Relaxed structures: In2GaN3

In In2GaN3, one In atom in 16 (site 3 of 3) was replaced by Si, Zn or Sn. All runs used one cell of 48 atoms, in which the atoms and the lattice relaxed.

In2GaN3 (P-4m2), relaxed in BEEF-vdW (VASP):
{"group": "P-4m2", "cell": {"a": 3.455, "c": 14.814}, "sites": [["Ga", "2e", 0, 0, 0.1606], ["In", "1b", 0.5, 0.5, 0], ["In", "1d", 0, 0, 0.5], ["In", "2f", 0.5, 0.5, 0.3213], ["N", "2g", 0, 0.5, 0.0899], ["N", "2g", 0, 0.5, 0.4106], ["N", "2g", 0, 0.5, 0.7687]]}

In2GaN3 (P-4m2), relaxed in r2SCAN+D3(BJ)-ATM (our DFT code):
{"group": "P-4m2", "cell": {"a": 3.395, "c": 14.565}, "sites": [["Ga", "2f", 0.5, 0.5, 0.1604], ["In", "1a", 0, 0, 0], ["In", "1c", 0.5, 0.5, 0.5], ["In", "2e", 0, 0, 0.3208], ["N", "2g", 0, 0.5, 0.2307], ["N", "2g", 0, 0.5, 0.5896], ["N", "2g", 0, 0.5, 0.91]]}

Si substituting for In (site 3 of 3) in In2GaN3 (P-4m2), 1 in 16, relaxed in r2SCAN (our DFT code):
{"group": "I-4m2", "cell": {"a": 6.774, "c": 28.934}, "sites": [["Ga", "4e", 0, 0, 0.0813], ["Ga", "4e", 0, 0, 0.4187], ["Ga", "4f", 0, 0.5, 0.0805], ["Ga", "4f", 0, 0.5, 0.5827], ["In", "2d", 0, 0.5, 0.75], ["In", "4e", 0, 0, 0.2504], ["In", "8g", 0.2498, 0.2498, 0.5], ["In", "16j", 0.2447, 0.2547, 0.3371], ["N", "8i", 0, 0.2446, 0.8812], ["N", "8i", 0, 0.2493, 0.0455], ["N", "8i", 0, 0.2499, 0.7057], ["N", "8i", 0, 0.2515, 0.5463], ["N", "8i", 0, 0.2519, 0.3836], ["N", "8i", 0, 0.2868, 0.2133], ["Si", "2c", 0, 0.5, 0.25]]}

Si substituting for In (site 3 of 3) in In2GaN3 (P-4m2), 1 in 16, relaxed in PBEsol (our DFT code):
{"group": "I-4m2", "cell": {"a": 6.764, "c": 28.876}, "sites": [["Ga", "4e", 0, 0, 0.0813], ["Ga", "4e", 0, 0, 0.4186], ["Ga", "4f", 0, 0.5, 0.0805], ["Ga", "4f", 0, 0.5, 0.5828], ["In", "2d", 0, 0.5, 0.75], ["In", "4e", 0, 0, 0.2504], ["In", "8g", 0.2498, 0.2498, 0.5], ["In", "16j", 0.2448, 0.2547, 0.337], ["N", "8i", 0, 0.2447, 0.8811], ["N", "8i", 0, 0.2493, 0.0455], ["N", "8i", 0, 0.25, 0.7057], ["N", "8i", 0, 0.2515, 0.5462], ["N", "8i", 0, 0.2519, 0.3835], ["N", "8i", 0, 0.286, 0.2132], ["Si", "2c", 0, 0.5, 0.25]]}

Si substituting for In (site 3 of 3) in In2GaN3 (P-4m2), 1 in 16, relaxed in BEEF-vdW (VASP):
{"group": "I-4m2", "cell": {"a": 6.874, "c": 29.362}, "sites": [["Ga", "4e", 0, 0, 0.0814], ["Ga", "4e", 0, 0, 0.4186], ["Ga", "4f", 0, 0.5, 0.0806], ["Ga", "4f", 0, 0.5, 0.5829], ["In", "2d", 0, 0.5, 0.75], ["In", "4e", 0, 0, 0.2507], ["In", "8g", 0.25, 0.25, 0.5], ["In", "16j", 0.2445, 0.2546, 0.3368], ["N", "8i", 0, 0.2442, 0.8808], ["N", "8i", 0, 0.2493, 0.0455], ["N", "8i", 0, 0.2502, 0.7058], ["N", "8i", 0, 0.2515, 0.5462], ["N", "8i", 0, 0.2519, 0.3833], ["N", "8i", 0, 0.288, 0.2136], ["Si", "2c", 0, 0.5, 0.25]]}

Si substituting for In (site 3 of 3) in In2GaN3 (P-4m2), 1 in 16, relaxed in r2SCAN+D3(BJ)-ATM (our DFT code):
{"group": "I-4m2", "cell": {"a": 6.758, "c": 28.87}, "sites": [["Ga", "4e", 0, 0, 0.0812], ["Ga", "4e", 0, 0, 0.4187], ["Ga", "4f", 0, 0.5, 0.0804], ["Ga", "4f", 0, 0.5, 0.5828], ["In", "2d", 0, 0.5, 0.75], ["In", "4e", 0, 0, 0.2504], ["In", "8g", 0.2498, 0.2498, 0.5], ["In", "16j", 0.2448, 0.2548, 0.3371], ["N", "8i", 0, 0.2446, 0.8812], ["N", "8i", 0, 0.2493, 0.0455], ["N", "8i", 0, 0.2498, 0.7057], ["N", "8i", 0, 0.2515, 0.5463], ["N", "8i", 0, 0.2519, 0.3836], ["N", "8i", 0, 0.2868, 0.2133], ["Si", "2c", 0, 0.5, 0.25]]}

Zn substituting for In (site 3 of 3) in In2GaN3 (P-4m2), 1 in 16, relaxed in r2SCAN (our DFT code):
{"group": "I-4m2", "cell": {"a": 6.763, "c": 29.242}, "sites": [["Ga", "4e", 0, 0, 0.0807], ["Ga", "4e", 0, 0, 0.4193], ["Ga", "4f", 0, 0.5, 0.0805], ["Ga", "4f", 0, 0.5, 0.5811], ["In", "2d", 0, 0.5, 0.75], ["In", "4e", 0, 0, 0.2499], ["In", "8g", 0.2499, 0.2499, 0.5], ["In", "16j", 0.2464, 0.2517, 0.1617], ["N", "8i", 0, 0.2491, 0.8836], ["N", "8i", 0, 0.2498, 0.0452], ["N", "8i", 0, 0.25, 0.7053], ["N", "8i", 0, 0.2502, 0.3842], ["N", "8i", 0, 0.2503, 0.5453], ["N", "8i", 0, 0.2603, 0.2075], ["Zn", "2c", 0, 0.5, 0.25]]}

Zn substituting for In (site 3 of 3) in In2GaN3 (P-4m2), 1 in 16, relaxed in PBEsol (our DFT code):
{"group": "I-4m2", "cell": {"a": 6.753, "c": 29.172}, "sites": [["Ga", "4e", 0, 0, 0.0808], ["Ga", "4e", 0, 0, 0.4192], ["Ga", "4f", 0, 0.5, 0.0806], ["Ga", "4f", 0, 0.5, 0.5812], ["In", "2d", 0, 0.5, 0.75], ["In", "4e", 0, 0, 0.2498], ["In", "8g", 0.2499, 0.2499, 0.5], ["In", "16j", 0.2462, 0.2517, 0.1619], ["N", "8i", 0, 0.2491, 0.8834], ["N", "8i", 0, 0.2498, 0.0452], ["N", "8i", 0, 0.2498, 0.7054], ["N", "8i", 0, 0.2502, 0.384], ["N", "8i", 0, 0.2503, 0.5453], ["N", "8i", 0, 0.2611, 0.2078], ["Zn", "2c", 0, 0.5, 0.25]]}

Zn substituting for In (site 3 of 3) in In2GaN3 (P-4m2), 1 in 16, relaxed in BEEF-vdW (VASP):
{"group": "I-4m2", "cell": {"a": 6.868, "c": 29.669}, "sites": [["Ga", "4e", 0, 0, 0.0808], ["Ga", "4e", 0, 0, 0.4192], ["Ga", "4f", 0, 0.5, 0.0806], ["Ga", "4f", 0, 0.5, 0.5811], ["In", "2d", 0, 0.5, 0.75], ["In", "4e", 0, 0, 0.2499], ["In", "8g", 0.2499, 0.2499, 0.5], ["In", "16j", 0.2465, 0.2516, 0.1619], ["N", "8i", 0, 0.2492, 0.8835], ["N", "8i", 0, 0.2499, 0.0451], ["N", "8i", 0, 0.2499, 0.7054], ["N", "8i", 0, 0.2502, 0.384], ["N", "8i", 0, 0.2502, 0.5452], ["N", "8i", 0, 0.2596, 0.2074], ["Zn", "2c", 0, 0.5, 0.25]]}

Zn substituting for In (site 3 of 3) in In2GaN3 (P-4m2), 1 in 16, relaxed in r2SCAN+D3(BJ)-ATM (our DFT code):
{"group": "I-4m2", "cell": {"a": 6.747, "c": 29.182}, "sites": [["Ga", "4e", 0, 0, 0.0807], ["Ga", "4e", 0, 0, 0.4193], ["Ga", "4f", 0, 0.5, 0.0805], ["Ga", "4f", 0, 0.5, 0.5811], ["In", "2d", 0, 0.5, 0.75], ["In", "4e", 0, 0, 0.2499], ["In", "8g", 0.2499, 0.2499, 0.5], ["In", "16j", 0.2463, 0.2517, 0.1617], ["N", "8i", 0, 0.2491, 0.8836], ["N", "8i", 0, 0.2498, 0.0452], ["N", "8i", 0, 0.2499, 0.7053], ["N", "8i", 0, 0.2503, 0.3842], ["N", "8i", 0, 0.2503, 0.5454], ["N", "8i", 0, 0.2605, 0.2076], ["Zn", "2c", 0, 0.5, 0.25]]}

Zn substituting for In (site 3 of 3) in In2GaN3 (P-4m2), 1 in 16, relaxed in HSE06 (our DFT code):
{"group": "I-4m2", "cell": {"a": 6.755, "c": 29.177}, "sites": [["Ga", "4e", 0, 0, 0.0808], ["Ga", "4e", 0, 0, 0.4193], ["Ga", "4f", 0, 0.5, 0.0805], ["Ga", "4f", 0, 0.5, 0.5811], ["In", "2d", 0, 0.5, 0.75], ["In", "4e", 0, 0, 0.2499], ["In", "8g", 0.2499, 0.2499, 0.5], ["In", "16j", 0.2468, 0.2515, 0.1618], ["N", "8i", 0, 0.2493, 0.8834], ["N", "8i", 0, 0.2498, 0.045], ["N", "8i", 0, 0.25, 0.7054], ["N", "8i", 0, 0.2502, 0.3839], ["N", "8i", 0, 0.2503, 0.5451], ["N", "8i", 0, 0.2584, 0.2072], ["Zn", "2c", 0, 0.5, 0.25]]}

Sn substituting for In (site 3 of 3) in In2GaN3 (P-4m2), 1 in 16, relaxed in r2SCAN (our DFT code):
{"group": "I-4m2", "cell": {"a": 6.815, "c": 29.197}, "sites": [["Ga", "4e", 0, 0, 0.08], ["Ga", "4e", 0, 0, 0.4199], ["Ga", "4f", 0, 0.5, 0.0799], ["Ga", "4f", 0, 0.5, 0.5803], ["In", "2d", 0, 0.5, 0.75], ["In", "4e", 0, 0, 0.251], ["In", "8g", 0.25, 0.25, 0], ["In", "16j", 0.249, 0.2493, 0.6602], ["N", "8i", 0, 0.2485, 0.8842], ["N", "8i", 0, 0.2499, 0.045], ["N", "8i", 0, 0.2503, 0.5452], ["N", "8i", 0, 0.2505, 0.3846], ["N", "8i", 0, 0.2507, 0.7051], ["N", "8i", 0, 0.2564, 0.2068], ["Sn", "2c", 0, 0.5, 0.25]]}

Sn substituting for In (site 3 of 3) in In2GaN3 (P-4m2), 1 in 16, relaxed in PBEsol (our DFT code):
{"group": "I-4m2", "cell": {"a": 6.805, "c": 29.132}, "sites": [["Ga", "4e", 0, 0, 0.08], ["Ga", "4e", 0, 0, 0.4199], ["Ga", "4f", 0, 0.5, 0.08], ["Ga", "4f", 0, 0.5, 0.5803], ["In", "2d", 0, 0.5, 0.75], ["In", "4e", 0, 0, 0.251], ["In", "8g", 0.25, 0.25, 0], ["In", "16j", 0.249, 0.2493, 0.6603], ["N", "8i", 0, 0.2485, 0.8841], ["N", "8i", 0, 0.2499, 0.045], ["N", "8i", 0, 0.2503, 0.5452], ["N", "8i", 0, 0.2505, 0.3845], ["N", "8i", 0, 0.2507, 0.7052], ["N", "8i", 0, 0.2558, 0.2068], ["Sn", "2c", 0, 0.5, 0.25]]}

Sn substituting for In (site 3 of 3) in In2GaN3 (P-4m2), 1 in 16, relaxed in BEEF-vdW (VASP):
{"group": "I-4m2", "cell": {"a": 6.918, "c": 29.636}, "sites": [["Ga", "4e", 0, 0, 0.0801], ["Ga", "4e", 0, 0, 0.4198], ["Ga", "4f", 0, 0.5, 0.0801], ["Ga", "4f", 0, 0.5, 0.5804], ["In", "2d", 0, 0.5, 0.75], ["In", "4e", 0, 0, 0.2511], ["In", "8g", 0.2499, 0.2499, 0], ["In", "16j", 0.2488, 0.2493, 0.6604], ["N", "8i", 0, 0.2484, 0.8839], ["N", "8i", 0, 0.2499, 0.045], ["N", "8i", 0, 0.2503, 0.5451], ["N", "8i", 0, 0.2505, 0.3843], ["N", "8i", 0, 0.2508, 0.7052], ["N", "8i", 0, 0.2562, 0.2069], ["Sn", "2c", 0, 0.5, 0.25]]}

Sn substituting for In (site 3 of 3) in In2GaN3 (P-4m2), 1 in 16, relaxed in r2SCAN+D3(BJ)-ATM (our DFT code):
{"group": "I-4m2", "cell": {"a": 6.799, "c": 29.133}, "sites": [["Ga", "4e", 0, 0, 0.08], ["Ga", "4e", 0, 0, 0.42], ["Ga", "4f", 0, 0.5, 0.0799], ["Ga", "4f", 0, 0.5, 0.5803], ["In", "2d", 0, 0.5, 0.75], ["In", "4e", 0, 0, 0.2509], ["In", "8g", 0.25, 0.25, 0.5], ["In", "16j", 0.249, 0.2493, 0.6602], ["N", "8i", 0, 0.2485, 0.8842], ["N", "8i", 0, 0.2499, 0.045], ["N", "8i", 0, 0.2503, 0.5452], ["N", "8i", 0, 0.2505, 0.3847], ["N", "8i", 0, 0.2507, 0.7051], ["N", "8i", 0, 0.2564, 0.2068], ["Sn", "2c", 0, 0.5, 0.25]]}
